Relaxed structures: CrSe2

A uniaxial stress strained a sheet of CrSe2 in its plane, at right angles to a shortest lattice vector. Positive strain is tensile. The atoms and the rest of the lattice relaxed, so that the only stress is the imposed one.

A sheet of CrSe2, +1% uniaxial strain in its plane, at right angles to a shortest lattice vector, spin-polarized, relaxed in PBE:
3
Lattice="0 3.4433 0 -3.0214 -1.7217 0 0 0 16.068" pbc="T T F"
Se -2.008 0 6.55
Cr 0 0 8.034
Se -1.014 1.722 9.518

A sheet of CrSe2, +2% uniaxial strain in its plane, at right angles to a shortest lattice vector, spin-polarized, relaxed in PBE:
3
Lattice="0 3.4312 0 -3.0513 -1.7156 0 0 0 16.068" pbc="T T F"
Se -2.021 0 6.555
Cr 0 0 8.034
Se -1.031 1.716 9.513

A sheet of CrSe2, +4% uniaxial strain in its plane, at right angles to a shortest lattice vector, spin-polarized, relaxed in PBE:
3
Lattice="0 3.404 0 -3.1112 -1.702 0 0 0 16.068" pbc="T T F"
Se -2.047 0 6.563
Cr 0 0 8.034
Se -1.064 1.702 9.505

A sheet of CrSe2, +4% uniaxial strain in its plane, at right angles to a shortest lattice vector, other dimensions held, spin-polarized, relaxed in PBE:
3
Lattice="0 3.4543 0 -3.1112 -1.7271 0 0 0 16.068" pbc="T T F"
Se -2.055 0 6.575
Cr 0 0 8.034
Se -1.056 1.727 9.493
